ZrTi2Pt (Ama2)

This crystal was built from Ti3Pt (Pm-3n) by replacing 33.3% of the Ti by V in an ordered pattern, then replacing V by Zr.

How was it computed?
The geometry is from r2SCAN (our DFT code, 500 eV cutoff) under symmetry constraints. Values from the hybrid HSE06 (our DFT code), PBEsol (our DFT code) and the machine-learned potential MACE-MPA-0 follow a separate relaxation.

Computing times, on virtual CPUs of a shared AMD EPYC server
Method | k-points | One run
r2SCAN (our DFT code) | 8×8×8 | 1.8 min on 1 CPU
r2SCAN (VASP) | 8×8×8 | not given
PBEsol (our DFT code) | 8×8×8 | 1.7 min on 1 CPU
r2SCAN+rVV10 (our DFT code) | 8×8×8 | 76 s on 1 CPU
HSE06 (our DFT code) | 7×7×7 | 92 s on 8 CPUs
MACE-MPA-0 | n/a | under 1 s on 1 CPU
One run is the wall time to compute the 8-atom cell from scratch, at fixed geometry with those k-points, plus any analysis of its bands, orbitals and charges, which differs between methods.

HSE06 tends to make a metal's bands too wide and its moments too large, so a GGA is often nearer to measurement. The density of states is a broadened average over interpolated bands, and can be 20% or more from the value at the Fermi level itself.

What does the calculation predict?
Property | r2SCAN | HSE06 | PBEsol | MACE-MPA-0
Formation energy (eV/atom) | −0.630 | −0.630 | −0.615 | −0.549
Volume per atom (Å³) | 17.31 | 17.20 | 16.85 | 17.52
Bulk modulus (GPa) | n/a | n/a | n/a | 161
Density of states at E_F (states/eV per atom) | 1.20 | 0.84 | 1.24 | n/a

It has no band gap in r2SCAN, and the states at the Fermi level are mainly Ti d. It has none in HSE06 either.

What is known of its stability?
At 0 K, MACE-MPA-0 finds no imaginary vibration in a supercell of 64 atoms.

Where are the atoms?
The crystal is orthorhombic, Ama2 (No. 40), with a = 5.169 Å, b = 7.337 Å, c = 7.305 Å. Its sites are Zr 4b (1/4, 0.371, 0.376); Ti 4b (1/4, 0.123, 0.129), 4a (0, 0, 0.494); Pt 4b (3/4, 0.249, 0.251).